Ta2Cu2Si2AsP (P4mm)

Ta2Cu2Si2AsP was built from Zr2Cu2Si2AsP (P4mm) by replacing Zr by Ta.

Structure relaxed by r2SCAN in our DFT code. Relaxed separately: the hybrid HSE06 (our DFT code) and PBEsol (our DFT code).

Computing times, on virtual CPUs of a shared AMD EPYC server
Method | k-points | One run
r2SCAN (our DFT code) | 10×10×4 | 69 s on 1 CPU
PBEsol (our DFT code) | 10×10×4 | 53 s on 1 CPU
r2SCAN-L (VASP) | 10×10×4 | not given
LAK (VASP) | 10×10×4 | not given
HSE06 (our DFT code) | 8×8×3 | 46 s on 4 CPUs
HISS+SOC (our DFT code) | 8×8×3 | 2.2 min on 12 CPUs
One run is the wall time to compute the 8-atom cell from scratch, at fixed geometry with those k-points, plus any analysis of its bands, orbitals and charges, which differs between methods.

A machine-learned potential finds that this structure, once disturbed, distorts and gains at least 23 meV per atom. The formation energy's elemental references include orthorhombic P. HSE06 tends to make a metal's bands too wide and its moments too large, so a GGA is often nearer to measurement. The density of states is a broadened average over interpolated bands, and can be 20% or more from the value at the Fermi level itself.

Property | Method and value
Formation energy (eV/atom) | r2SCAN gives −0.337, HSE06 gives −0.394, PBEsol gives −0.375
Volume per atom (Å³) | r2SCAN gives 14.51, HSE06 gives 14.53, PBEsol gives 14.23
Bulk modulus (GPa) | HSE06 gives 160, PBEsol gives 169
Density of states at E_F (states/eV per atom) | r2SCAN gives 0.35, HSE06 gives 0.26, PBEsol gives 0.37
Shear modulus (GPa) | HSE06 gives 67, PBEsol gives 61

It has no band gap in r2SCAN. It has none in HSE06 or HISS+SOC either.

At 0 K, PBEsol finds no imaginary vibration at the zone centre, though the machine-learned potential PET-OMat-S finds it unstable, with imaginary vibration in a supercell of 32 atoms (down to 51i cm⁻¹).

data_Ta2Cu2Si2AsP
_symmetry_space_group_name_H-M 'P4mm'
_symmetry_Int_Tables_number 99
_cell_length_a 3.487
_cell_length_b 3.487
_cell_length_c 9.545
_cell_angle_alpha 90
_cell_angle_beta 90
_cell_angle_gamma 90
loop_
_atom_site_label
_atom_site_fract_x
_atom_site_fract_y
_atom_site_fract_z
Si1 0 0.5 0.2232
P1 0.5 0.5 0.914
Cu1 0 0.5 0.741
As1 0 0 0.5425
Ta1 0 0 0.0141
Ta2 0.5 0.5 0.4299